Relaxed structures: Ca3S2Te

Biaxial strain was applied to Ca3S2Te in the (0001) plane. Positive strain is tensile. Indices refer to the conventional cell of the ordered crystal (P-3m1). On the cubic axes of the simpler crystal in which S and Te aren't told apart, (0001) is of the type {111}. The atoms and the rest of the lattice relaxed, so that the only stress is the imposed one.

Ca3S2Te (P-3m1), relaxed in PBEsol (Quantum ESPRESSO):
{"group": "P-3m1", "cell": {"a": 4.125, "c": 10.193}, "sites": [["Ca", "1a", 0, 0, 0], ["Ca", "2d", "1/3", "2/3", 0.3098], ["S", "2d", "1/3", "2/3", 0.8446], ["Te", "1b", 0, 0, 0.5]]}

Ca3S2Te (P-3m1), relaxed in r2SCAN+D4 (VASP):
{"group": "P-3m1", "cell": {"a": 4.171, "c": 10.291}, "sites": [["Ca", "1a", 0, 0, 0], ["Ca", "2d", "1/3", "2/3", 0.3102], ["S", "2d", "1/3", "2/3", 0.8445], ["Te", "1b", 0, 0, 0.5]]}

Ca3S2Te (P-3m1), -0.75% biaxial strain in the (0001) plane, relaxed in r2SCAN (VASP):
{"group": "P-3m1", "cell": {"a": 4.153, "c": 10.381}, "sites": [["Ca", "1a", 0, 0, 0], ["Ca", "2d", "1/3", "2/3", 0.3103], ["S", "2d", "1/3", "2/3", 0.8445], ["Te", "1b", 0, 0, 0.5]]}

Ca3S2Te (P-3m1), -0.75% biaxial strain in the (0001) plane, relaxed in PBEsol (Quantum ESPRESSO):
{"group": "P-3m1", "cell": {"a": 4.094, "c": 10.252}, "sites": [["Ca", "1a", 0, 0, 0], ["Ca", "2d", "1/3", "2/3", 0.3098], ["S", "2d", "1/3", "2/3", 0.8445], ["Te", "1b", 0, 0, 0.5]]}

Ca3S2Te (P-3m1), -0.75% biaxial strain in the (0001) plane, relaxed in r2SCAN+D4 (VASP):
{"group": "P-3m1", "cell": {"a": 4.14, "c": 10.347}, "sites": [["Ca", "1a", 0, 0, 0], ["Ca", "2d", "1/3", "2/3", 0.3102], ["S", "2d", "1/3", "2/3", 0.8445], ["Te", "1b", 0, 0, 0.5]]}

Ca3S2Te (P-3m1), -1.5% biaxial strain in the (0001) plane, relaxed in r2SCAN (VASP):
{"group": "P-3m1", "cell": {"a": 4.121, "c": 10.436}, "sites": [["Ca", "1a", 0, 0, 0], ["Ca", "2d", "1/3", "2/3", 0.3104], ["S", "2d", "1/3", "2/3", 0.8444], ["Te", "1b", 0, 0, 0.5]]}

Ca3S2Te (P-3m1), -1.5% biaxial strain in the (0001) plane, relaxed in PBEsol (Quantum ESPRESSO):
{"group": "P-3m1", "cell": {"a": 4.063, "c": 10.31}, "sites": [["Ca", "1a", 0, 0, 0], ["Ca", "2d", "1/3", "2/3", 0.3098], ["S", "2d", "1/3", "2/3", 0.8445], ["Te", "1b", 0, 0, 0.5]]}

Ca3S2Te (P-3m1), -1.5% biaxial strain in the (0001) plane, relaxed in r2SCAN+D4 (VASP):
{"group": "P-3m1", "cell": {"a": 4.109, "c": 10.403}, "sites": [["Ca", "1a", 0, 0, 0], ["Ca", "2d", "1/3", "2/3", 0.3103], ["S", "2d", "1/3", "2/3", 0.8444], ["Te", "1b", 0, 0, 0.5]]}

Ca3S2Te (P-3m1), -2.25% biaxial strain in the (0001) plane, relaxed in r2SCAN (VASP):
{"group": "P-3m1", "cell": {"a": 4.09, "c": 10.491}, "sites": [["Ca", "1a", 0, 0, 0], ["Ca", "2d", "1/3", "2/3", 0.3104], ["S", "2d", "1/3", "2/3", 0.8444], ["Te", "1b", 0, 0, 0.5]]}

Ca3S2Te (P-3m1), -2.25% biaxial strain in the (0001) plane, relaxed in PBEsol (Quantum ESPRESSO):
{"group": "P-3m1", "cell": {"a": 4.032, "c": 10.368}, "sites": [["Ca", "1a", 0, 0, 0], ["Ca", "2d", "1/3", "2/3", 0.3099], ["S", "2d", "1/3", "2/3", 0.8445], ["Te", "1b", 0, 0, 0.5]]}

Ca3S2Te (P-3m1), -2.25% biaxial strain in the (0001) plane, relaxed in r2SCAN+D4 (VASP):
{"group": "P-3m1", "cell": {"a": 4.077, "c": 10.46}, "sites": [["Ca", "1a", 0, 0, 0], ["Ca", "2d", "1/3", "2/3", 0.3103], ["S", "2d", "1/3", "2/3", 0.8444], ["Te", "1b", 0, 0, 0.5]]}

Ca3S2Te (P-3m1), -2.25% biaxial strain in the (0001) plane, other dimensions held, relaxed in r2SCAN (VASP):
{"group": "P-3m1", "cell": {"a": 4.09, "c": 10.325}, "sites": [["Ca", "1a", 0, 0, 0], ["Ca", "2d", "1/3", "2/3", 0.3101], ["S", "2d", "1/3", "2/3", 0.8445], ["Te", "1b", 0, 0, 0.5]]}

Ca3S2Te (P-3m1), -2.25% biaxial strain in the (0001) plane, other dimensions held, relaxed in PBEsol (Quantum ESPRESSO):
{"group": "P-3m1", "cell": {"a": 4.032, "c": 10.193}, "sites": [["Ca", "1a", 0, 0, 0], ["Ca", "2d", "1/3", "2/3", 0.3096], ["S", "2d", "1/3", "2/3", 0.8446], ["Te", "1b", 0, 0, 0.5]]}

Ca3S2Te (P-3m1), -2.25% biaxial strain in the (0001) plane, other dimensions held, relaxed in r2SCAN+D4 (VASP):
{"group": "P-3m1", "cell": {"a": 4.077, "c": 10.291}, "sites": [["Ca", "1a", 0, 0, 0], ["Ca", "2d", "1/3", "2/3", 0.31], ["S", "2d", "1/3", "2/3", 0.8445], ["Te", "1b", 0, 0, 0.5]]}
